Relaxed structures: Sr2Ni2Ru2Si3Ge

Biaxial strain was applied to Sr2Ni2Ru2Si3Ge in the (001) plane. Positive strain is tensile. Indices refer to the conventional cell of the ordered crystal (C2). On the tetragonal axes of the simpler crystal in which Si and Ge aren't told apart, (001) is of the type {110}. The atoms and the rest of the lattice relaxed, so that the only stress is the imposed one.

Sr2Ni2Ru2Si3Ge (C2), relaxed in r2SCAN (our DFT code):
{"group": "C2", "cell": {"a": 5.707, "b": 10.882, "c": 5.709, "beta": 90.16}, "sites": [["Ge", "2b", 0, 0.8686, 0.5], ["Ni", "4c", 0.2483, 0.2474, 0.2477], ["Ru", "4c", 0.2491, 0.2483, 0.752], ["Si", "2a", 0, 0.3571, 0], ["Si", "2a", 0, 0.6399, 0], ["Si", "2b", 0, 0.1423, 0.5], ["Sr", "2a", 0, 0.0004, 0], ["Sr", "2b", 0, 0.5001, 0.5]]}

Sr2Ni2Ru2Si3Ge (C2), relaxed in r2SCAN+rVV10 (our DFT code):
{"group": "C2", "cell": {"a": 5.697, "b": 10.75, "c": 5.699, "beta": 90.16}, "sites": [["Ge", "2b", 0, 0.87, 0.5], ["Ni", "4c", 0.2484, 0.2475, 0.2476], ["Ru", "4c", 0.2492, 0.2484, 0.7523], ["Si", "2a", 0, 0.3593, 0], ["Si", "2a", 0, 0.6378, 0], ["Si", "2b", 0, 0.1409, 0.5], ["Sr", "2a", 0, 0.0003, 0], ["Sr", "2b", 0, 0.5, 0.5]]}

Sr2Ni2Ru2Si3Ge (C2), relaxed in r2SCAN-L (VASP):
{"group": "C2", "cell": {"a": 5.727, "b": 10.862, "c": 5.728, "beta": 90.17}, "sites": [["Ge", "2b", 0, 0.8702, 0.5], ["Ni", "4c", 0.2483, 0.2473, 0.2474], ["Ru", "4c", 0.2489, 0.2482, 0.7524], ["Si", "2a", 0, 0.3588, 0], ["Si", "2a", 0, 0.6382, 0], ["Si", "2b", 0, 0.1411, 0.5], ["Sr", "2a", 0, 0.0005, 0], ["Sr", "2b", 0, 0.5003, 0.5]]}

Sr2Ni2Ru2Si3Ge (C2), relaxed in HSE06 (our DFT code):
{"group": "C2", "cell": {"a": 5.696, "b": 10.808, "c": 5.697, "beta": 90.2}, "sites": [["Ge", "2b", 0, 0.8684, 0.5], ["Ni", "4c", 0.2482, 0.2473, 0.2478], ["Ru", "4c", 0.2489, 0.2483, 0.752], ["Si", "2a", 0, 0.3568, 0], ["Si", "2a", 0, 0.6402, 0], ["Si", "2b", 0, 0.1424, 0.5], ["Sr", "2a", 0, 0.0006, 0], ["Sr", "2b", 0, 0.5003, 0.5]]}

Sr2Ni2Ru2Si3Ge (C2), relaxed in HSE12s+SOC (our DFT code):
{"group": "C2", "cell": {"a": 5.694, "b": 10.772, "c": 5.695, "beta": 90.21}, "sites": [["Ge", "2b", 0, 0.8677, 0.5], ["Ni", "4c", 0.2481, 0.2472, 0.2478], ["Ru", "4c", 0.2488, 0.2484, 0.752], ["Si", "2a", 0, 0.3557, 0], ["Si", "2a", 0, 0.6413, 0], ["Si", "2b", 0, 0.1431, 0.5], ["Sr", "2a", 0, 0.0006, 0], ["Sr", "2b", 0, 0.5004, 0.5]]}

Sr2Ni2Ru2Si3Ge (C2), -1.5% biaxial strain in the (001) plane, relaxed in r2SCAN (our DFT code):
{"group": "C2", "cell": {"a": 5.622, "b": 10.722, "c": 5.746, "beta": 90.16}, "sites": [["Ge", "2b", 0, 0.8703, 0.5], ["Ni", "4c", 0.2486, 0.2475, 0.2471], ["Ru", "4c", 0.2495, 0.2484, 0.7527], ["Si", "2a", 0, 0.3597, 0], ["Si", "2a", 0, 0.637, 0], ["Si", "2b", 0, 0.141, 0.5], ["Sr", "2a", 0, 0.0002, 0], ["Sr", "2b", 0, 0.5001, 0.5]]}

Sr2Ni2Ru2Si3Ge (C2), -1.5% biaxial strain in the (001) plane, relaxed in PBEsol (our DFT code):
{"group": "C2", "cell": {"a": 5.598, "b": 10.438, "c": 5.726, "beta": 90.17}, "sites": [["Ge", "2b", 0, 0.8736, 0.5], ["Ni", "4c", 0.2489, 0.2476, 0.2468], ["Ru", "4c", 0.2498, 0.2484, 0.7537], ["Si", "2a", 0, 0.3649, 0], ["Si", "2a", 0, 0.6316, 0], ["Si", "2b", 0, 0.1378, 0.5], ["Sr", "2a", 0, 0.0002, 0], ["Sr", "2b", 0, 0.5, 0.5]]}

Sr2Ni2Ru2Si3Ge (C2), -1.5% biaxial strain in the (001) plane, relaxed in r2SCAN+rVV10 (our DFT code):
{"group": "C2", "cell": {"a": 5.612, "b": 10.586, "c": 5.738, "beta": 90.16}, "sites": [["Ge", "2b", 0, 0.8717, 0.5], ["Ni", "4c", 0.2487, 0.2476, 0.2471], ["Ru", "4c", 0.2495, 0.2484, 0.753], ["Si", "2a", 0, 0.3618, 0], ["Si", "2a", 0, 0.6349, 0], ["Si", "2b", 0, 0.1396, 0.5], ["Sr", "2a", 0, 0.0001, 0], ["Sr", "2b", 0, 0.5, 0.5]]}

Sr2Ni2Ru2Si3Ge (C2), -1.5% biaxial strain in the (001) plane, relaxed in HSE06 (our DFT code):
{"group": "C2", "cell": {"a": 5.611, "b": 10.648, "c": 5.732, "beta": 90.2}, "sites": [["Ge", "2b", 0, 0.8702, 0.5], ["Ni", "4c", 0.2485, 0.2474, 0.2473], ["Ru", "4c", 0.2493, 0.2483, 0.7527], ["Si", "2a", 0, 0.3594, 0], ["Si", "2a", 0, 0.6373, 0], ["Si", "2b", 0, 0.1409, 0.5], ["Sr", "2a", 0, 0.0004, 0], ["Sr", "2b", 0, 0.5004, 0.5]]}

Sr2Ni2Ru2Si3Ge (C2), -1.5% biaxial strain in the (001) plane, relaxed in HSE12s+SOC (our DFT code):
{"group": "C2", "cell": {"a": 5.608, "b": 10.611, "c": 5.729, "beta": 90.21}, "sites": [["Ge", "2b", 0, 0.8696, 0.5], ["Ni", "4c", 0.2484, 0.2473, 0.2473], ["Ru", "4c", 0.2491, 0.2484, 0.7526], ["Si", "2a", 0, 0.3583, 0], ["Si", "2a", 0, 0.6384, 0], ["Si", "2b", 0, 0.1416, 0.5], ["Sr", "2a", 0, 0.0004, 0], ["Sr", "2b", 0, 0.5004, 0.5]]}

Sr2Ni2Ru2Si3Ge (C2), -0.75% biaxial strain in the (001) plane, relaxed in r2SCAN (our DFT code):
{"group": "C2", "cell": {"a": 5.665, "b": 10.804, "c": 5.727, "beta": 90.16}, "sites": [["Ge", "2b", 0, 0.8695, 0.5], ["Ni", "4c", 0.2484, 0.2475, 0.2475], ["Ru", "4c", 0.2493, 0.2483, 0.7523], ["Si", "2a", 0, 0.3584, 0], ["Si", "2a", 0, 0.6385, 0], ["Si", "2b", 0, 0.1416, 0.5], ["Sr", "2a", 0, 0.0003, 0], ["Sr", "2b", 0, 0.5001, 0.5]]}

Sr2Ni2Ru2Si3Ge (C2), -0.75% biaxial strain in the (001) plane, relaxed in PBEsol (our DFT code):
{"group": "C2", "cell": {"a": 5.64, "b": 10.517, "c": 5.705, "beta": 90.17}, "sites": [["Ge", "2b", 0, 0.8729, 0.5], ["Ni", "4c", 0.2488, 0.2476, 0.2471], ["Ru", "4c", 0.2496, 0.2484, 0.7533], ["Si", "2a", 0, 0.3638, 0], ["Si", "2a", 0, 0.6329, 0], ["Si", "2b", 0, 0.1383, 0.5], ["Sr", "2a", 0, 0.0003, 0], ["Sr", "2b", 0, 0.5, 0.5]]}

Sr2Ni2Ru2Si3Ge (C2), -0.75% biaxial strain in the (001) plane, relaxed in r2SCAN+rVV10 (our DFT code):
{"group": "C2", "cell": {"a": 5.655, "b": 10.667, "c": 5.718, "beta": 90.16}, "sites": [["Ge", "2b", 0, 0.8709, 0.5], ["Ni", "4c", 0.2485, 0.2475, 0.2473], ["Ru", "4c", 0.2494, 0.2484, 0.7526], ["Si", "2a", 0, 0.3605, 0], ["Si", "2a", 0, 0.6363, 0], ["Si", "2b", 0, 0.1402, 0.5], ["Sr", "2a", 0, 0.0002, 0], ["Sr", "2b", 0, 0.5, 0.5]]}

Sr2Ni2Ru2Si3Ge (C2), -0.75% biaxial strain in the (001) plane, relaxed in HSE06 (our DFT code):
{"group": "C2", "cell": {"a": 5.654, "b": 10.729, "c": 5.714, "beta": 90.2}, "sites": [["Ge", "2b", 0, 0.8694, 0.5], ["Ni", "4c", 0.2484, 0.2473, 0.2476], ["Ru", "4c", 0.2491, 0.2483, 0.7523], ["Si", "2a", 0, 0.3581, 0], ["Si", "2a", 0, 0.6388, 0], ["Si", "2b", 0, 0.1416, 0.5], ["Sr", "2a", 0, 0.0005, 0], ["Sr", "2b", 0, 0.5003, 0.5]]}

Sr2Ni2Ru2Si3Ge (C2), -0.75% biaxial strain in the (001) plane, relaxed in HSE12s+SOC (our DFT code):
{"group": "C2", "cell": {"a": 5.651, "b": 10.692, "c": 5.712, "beta": 90.21}, "sites": [["Ge", "2b", 0, 0.8687, 0.5], ["Ni", "4c", 0.2483, 0.2472, 0.2476], ["Ru", "4c", 0.2489, 0.2484, 0.7523], ["Si", "2a", 0, 0.357, 0], ["Si", "2a", 0, 0.6398, 0], ["Si", "2b", 0, 0.1423, 0.5], ["Sr", "2a", 0, 0.0005, 0], ["Sr", "2b", 0, 0.5004, 0.5]]}

Sr2Ni2Ru2Si3Ge (C2), +0.75% biaxial strain in the (001) plane, relaxed in r2SCAN (our DFT code):
{"group": "C2", "cell": {"a": 5.75, "b": 10.967, "c": 5.69, "beta": 90.16}, "sites": [["Ge", "2b", 0, 0.8676, 0.5], ["Ni", "4c", 0.2481, 0.2474, 0.2479], ["Ru", "4c", 0.2489, 0.2483, 0.7517], ["Si", "2a", 0, 0.3558, 0], ["Si", "2a", 0, 0.6414, 0], ["Si", "2b", 0, 0.1431, 0.5], ["Sr", "2a", 0, 0.0005, 0], ["Sr", "2b", 0, 0.5001, 0.5]]}

Sr2Ni2Ru2Si3Ge (C2), +0.75% biaxial strain in the (001) plane, relaxed in PBEsol (our DFT code):
{"group": "C2", "cell": {"a": 5.725, "b": 10.676, "c": 5.666, "beta": 90.17}, "sites": [["Ge", "2b", 0, 0.8714, 0.5], ["Ni", "4c", 0.2485, 0.2475, 0.2476], ["Ru", "4c", 0.2493, 0.2483, 0.7525], ["Si", "2a", 0, 0.3613, 0], ["Si", "2a", 0, 0.6357, 0], ["Si", "2b", 0, 0.1395, 0.5], ["Sr", "2a", 0, 0.0005, 0], ["Sr", "2b", 0, 0.5, 0.5]]}

Sr2Ni2Ru2Si3Ge (C2), +0.75% biaxial strain in the (001) plane, relaxed in r2SCAN+rVV10 (our DFT code):
{"group": "C2", "cell": {"a": 5.74, "b": 10.828, "c": 5.681, "beta": 90.16}, "sites": [["Ge", "2b", 0, 0.8691, 0.5], ["Ni", "4c", 0.2482, 0.2475, 0.2478], ["Ru", "4c", 0.249, 0.2484, 0.7519], ["Si", "2a", 0, 0.358, 0], ["Si", "2a", 0, 0.6392, 0], ["Si", "2b", 0, 0.1416, 0.5], ["Sr", "2a", 0, 0.0004, 0], ["Sr", "2b", 0, 0.5, 0.5]]}

Sr2Ni2Ru2Si3Ge (C2), +0.75% biaxial strain in the (001) plane, relaxed in HSE06 (our DFT code):
{"group": "C2", "cell": {"a": 5.739, "b": 10.891, "c": 5.681, "beta": 90.2}, "sites": [["Ge", "2b", 0, 0.8674, 0.5], ["Ni", "4c", 0.248, 0.2473, 0.2479], ["Ru", "4c", 0.2488, 0.2483, 0.7518], ["Si", "2a", 0, 0.3555, 0], ["Si", "2a", 0, 0.6417, 0], ["Si", "2b", 0, 0.1432, 0.5], ["Sr", "2a", 0, 0.0007, 0], ["Sr", "2b", 0, 0.5003, 0.5]]}

Sr2Ni2Ru2Si3Ge (C2), +0.75% biaxial strain in the (001) plane, relaxed in HSE12s+SOC (our DFT code):
{"group": "C2", "cell": {"a": 5.737, "b": 10.853, "c": 5.678, "beta": 90.21}, "sites": [["Ge", "2b", 0, 0.8667, 0.5], ["Ni", "4c", 0.2479, 0.2472, 0.2479], ["Ru", "4c", 0.2486, 0.2483, 0.7518], ["Si", "2a", 0, 0.3544, 0], ["Si", "2a", 0, 0.6427, 0], ["Si", "2b", 0, 0.1439, 0.5], ["Sr", "2a", 0, 0.0007, 0], ["Sr", "2b", 0, 0.5004, 0.5]]}

Sr2Ni2Ru2Si3Ge (C2), +1.5% biaxial strain in the (001) plane, relaxed in r2SCAN (our DFT code):
{"group": "C2", "cell": {"a": 5.793, "b": 11.049, "c": 5.673, "beta": 90.16}, "sites": [["Ge", "2b", 0, 0.8665, 0.5], ["Ni", "4c", 0.2479, 0.2474, 0.248], ["Ru", "4c", 0.2488, 0.2483, 0.7514], ["Si", "2a", 0, 0.3546, 0], ["Si", "2a", 0, 0.6428, 0], ["Si", "2b", 0, 0.144, 0.5], ["Sr", "2a", 0, 0.0006, 0], ["Sr", "2b", 0, 0.5001, 0.5]]}

Sr2Ni2Ru2Si3Ge (C2), +1.5% biaxial strain in the (001) plane, relaxed in PBEsol (our DFT code):
{"group": "C2", "cell": {"a": 5.768, "b": 10.756, "c": 5.648, "beta": 90.17}, "sites": [["Ge", "2b", 0, 0.8705, 0.5], ["Ni", "4c", 0.2483, 0.2475, 0.2478], ["Ru", "4c", 0.2491, 0.2483, 0.7522], ["Si", "2a", 0, 0.36, 0], ["Si", "2a", 0, 0.6371, 0], ["Si", "2b", 0, 0.1402, 0.5], ["Sr", "2a", 0, 0.0006, 0], ["Sr", "2b", 0, 0.4999, 0.5]]}

Sr2Ni2Ru2Si3Ge (C2), +1.5% biaxial strain in the (001) plane, relaxed in r2SCAN+rVV10 (our DFT code):
{"group": "C2", "cell": {"a": 5.783, "b": 10.909, "c": 5.663, "beta": 90.17}, "sites": [["Ge", "2b", 0, 0.8681, 0.5], ["Ni", "4c", 0.248, 0.2475, 0.248], ["Ru", "4c", 0.2488, 0.2484, 0.7516], ["Si", "2a", 0, 0.3567, 0], ["Si", "2a", 0, 0.6406, 0], ["Si", "2b", 0, 0.1424, 0.5], ["Sr", "2a", 0, 0.0005, 0], ["Sr", "2b", 0, 0.5, 0.5]]}

Sr2Ni2Ru2Si3Ge (C2), +1.5% biaxial strain in the (001) plane, relaxed in r2SCAN-L (VASP):
{"group": "C2", "cell": {"a": 5.813, "b": 11.026, "c": 5.69, "beta": 90.17}, "sites": [["Ge", "2b", 0, 0.8682, 0.5], ["Ni", "4c", 0.2479, 0.2473, 0.2477], ["Ru", "4c", 0.2486, 0.2482, 0.7518], ["Si", "2a", 0, 0.3562, 0], ["Si", "2a", 0, 0.6411, 0], ["Si", "2b", 0, 0.1427, 0.5], ["Sr", "2a", 0, 0.0007, 0], ["Sr", "2b", 0, 0.5002, 0.5]]}

Sr2Ni2Ru2Si3Ge (C2), +1.5% biaxial strain in the (001) plane, relaxed in HSE06 (our DFT code):
{"group": "C2", "cell": {"a": 5.782, "b": 10.972, "c": 5.664, "beta": 90.2}, "sites": [["Ge", "2b", 0, 0.8663, 0.5], ["Ni", "4c", 0.2479, 0.2472, 0.2481], ["Ru", "4c", 0.2486, 0.2483, 0.7515], ["Si", "2a", 0, 0.3542, 0], ["Si", "2a", 0, 0.6431, 0], ["Si", "2b", 0, 0.1441, 0.5], ["Sr", "2a", 0, 0.0008, 0], ["Sr", "2b", 0, 0.5003, 0.5]]}

Sr2Ni2Ru2Si3Ge (C2), +1.5% biaxial strain in the (001) plane, relaxed in HSE12s+SOC (our DFT code):
{"group": "C2", "cell": {"a": 5.779, "b": 10.934, "c": 5.662, "beta": 90.21}, "sites": [["Ge", "2b", 0, 0.8657, 0.5], ["Ni", "4c", 0.2477, 0.2471, 0.2481], ["Ru", "4c", 0.2484, 0.2483, 0.7515], ["Si", "2a", 0, 0.3532, 0], ["Si", "2a", 0, 0.6442, 0], ["Si", "2b", 0, 0.1448, 0.5], ["Sr", "2a", 0, 0.0008, 0], ["Sr", "2b", 0, 0.5004, 0.5]]}

Sr2Ni2Ru2Si3Ge (C2), +1.5% biaxial strain in the (001) plane, other dimensions held, relaxed in r2SCAN (our DFT code):
{"group": "C2", "cell": {"a": 5.793, "b": 11.049, "c": 5.708, "beta": 90.16}, "sites": [["Ge", "2b", 0, 0.8661, 0.5], ["Ni", "4c", 0.2478, 0.2474, 0.2478], ["Ru", "4c", 0.2487, 0.2483, 0.7516], ["Si", "2a", 0, 0.3543, 0], ["Si", "2a", 0, 0.6431, 0], ["Si", "2b", 0, 0.1445, 0.5], ["Sr", "2a", 0, 0.0005, 0], ["Sr", "2b", 0, 0.5001, 0.5]]}

Sr2Ni2Ru2Si3Ge (C2), +1.5% biaxial strain in the (001) plane, other dimensions held, relaxed in PBEsol (our DFT code):
{"group": "C2", "cell": {"a": 5.768, "b": 10.756, "c": 5.685, "beta": 90.17}, "sites": [["Ge", "2b", 0, 0.8701, 0.5], ["Ni", "4c", 0.2483, 0.2475, 0.2477], ["Ru", "4c", 0.2491, 0.2483, 0.7523], ["Si", "2a", 0, 0.3596, 0], ["Si", "2a", 0, 0.6375, 0], ["Si", "2b", 0, 0.1407, 0.5], ["Sr", "2a", 0, 0.0005, 0], ["Sr", "2b", 0, 0.5, 0.5]]}

Sr2Ni2Ru2Si3Ge (C2), +1.5% biaxial strain in the (001) plane, other dimensions held, relaxed in r2SCAN+rVV10 (our DFT code):
{"group": "C2", "cell": {"a": 5.783, "b": 10.909, "c": 5.699, "beta": 90.17}, "sites": [["Ge", "2b", 0, 0.8678, 0.5], ["Ni", "4c", 0.248, 0.2475, 0.2478], ["Ru", "4c", 0.2488, 0.2484, 0.7518], ["Si", "2a", 0, 0.3565, 0], ["Si", "2a", 0, 0.6409, 0], ["Si", "2b", 0, 0.1428, 0.5], ["Sr", "2a", 0, 0.0004, 0], ["Sr", "2b", 0, 0.5, 0.5]]}

Sr2Ni2Ru2Si3Ge (C2), +1.5% biaxial strain in the (001) plane, other dimensions held, relaxed in HSE06 (our DFT code):
{"group": "C2", "cell": {"a": 5.782, "b": 10.972, "c": 5.697, "beta": 90.2}, "sites": [["Ge", "2b", 0, 0.866, 0.5], ["Ni", "4c", 0.2479, 0.2472, 0.2479], ["Ru", "4c", 0.2486, 0.2483, 0.7516], ["Si", "2a", 0, 0.3539, 0], ["Si", "2a", 0, 0.6434, 0], ["Si", "2b", 0, 0.1445, 0.5], ["Sr", "2a", 0, 0.0008, 0], ["Sr", "2b", 0, 0.5003, 0.5]]}

Sr2Ni2Ru2Si3Ge (C2), +1.5% biaxial strain in the (001) plane, other dimensions held, relaxed in HSE12s+SOC (our DFT code):
{"group": "C2", "cell": {"a": 5.779, "b": 10.934, "c": 5.695, "beta": 90.21}, "sites": [["Ge", "2b", 0, 0.8654, 0.5], ["Ni", "4c", 0.2477, 0.2471, 0.2479], ["Ru", "4c", 0.2484, 0.2483, 0.7516], ["Si", "2a", 0, 0.3529, 0], ["Si", "2a", 0, 0.6444, 0], ["Si", "2b", 0, 0.1451, 0.5], ["Sr", "2a", 0, 0.0008, 0], ["Sr", "2b", 0, 0.5004, 0.5]]}
